Computed properties of WVC2 (R3m)

This crystal was derived from WSiC2 (R3m; itself made from SiC by substitution) by replacing Si by V.

Method
r2SCAN: meta-GGA DFT (our DFT code), gave the structure
PBEsol: plane-wave DFT (our DFT code), relaxed for itself

Computing times, on virtual CPUs of a shared Intel Xeon (Granite Rapids) server
Method | k-points | One run
r2SCAN (our DFT code) | 13×13×13 | 2.3 min on 1 CPU
PBEsol (our DFT code) | 13×13×13 | 62 s on 1 CPU
LAK (VASP) | 13×13×13 | not given
One run is the wall time to compute the 4-atom cell from scratch, at fixed geometry with those k-points, plus any analysis of its bands, orbitals and charges, which differs between methods.

The formation energy's elemental references include diamond-cubic C. The plasma energy is the unscreened one, from the bands' slopes on the Fermi surface, which was sampled on a fine grid of its own, and not on the k-mesh. It is not the plasmon's energy, which is shifted by transitions between bands. Among metals that have been measured, Drude fits to optical data mostly come within 10% of such values for simple and noble metals. They are up to about 40% lower for transition metals and their compounds, and lower still for strongly correlated ones. The mean over directions is a root mean square. Spin-orbit coupling can matter with W: in tests on metals with 5d elements, it lowered the plasma energy by 5% typically and 17% at most. The product ρλ of resistivity and mean free path follows from the Fermi surface alone, which was sampled on a fine grid of its own, and not on the k-mesh. It assumes one mean free path λ for all electrons, and gives neither ρ nor λ by itself. The smaller it is, the less resistivity a thin film's or wire's surfaces add. As a guide to real films it is rough: among metals that have been measured, fits to resistivity against thickness match it for some, and are larger for most, at times tenfold. The mean over directions is a harmonic one. Spin-orbit coupling can matter with W: in tests on W and Pt, it raised ρλ by 10 to 25%.

Structure
data_WVC2
_symmetry_space_group_name_H-M 'R3m'
_symmetry_Int_Tables_number 160
_cell_length_a 3.237
_cell_length_b 3.237
_cell_length_c 15.947
_cell_angle_alpha 90
_cell_angle_beta 90
_cell_angle_gamma 120
loop_
_atom_site_label
_atom_site_fract_x
_atom_site_fract_y
_atom_site_fract_z
C1 0 0 0.0032
C2 0 0 0.4962
V1 0 0 0.3727
W1 0 0 0.8779

Properties
Property | r2SCAN | PBEsol
Formation energy (eV/atom) | 0.169 | 0.295
Volume per atom (Å³) | 12.06 | 11.88
Drude plasma energy (mean over directions), in eV | 4.96 | 4.97
Resistivity times mean free path, ρλ (mean over directions), in 10⁻¹⁶ Ω m² | 9.0 | 8.8

It has no band gap in r2SCAN, and the states at the Fermi level are mainly V d and W d.

Stability
At 0 K, the machine-learned potential MACE-MPA-0 finds no imaginary vibration in a supercell of 16 atoms. In r2SCAN it is unstable against its elements.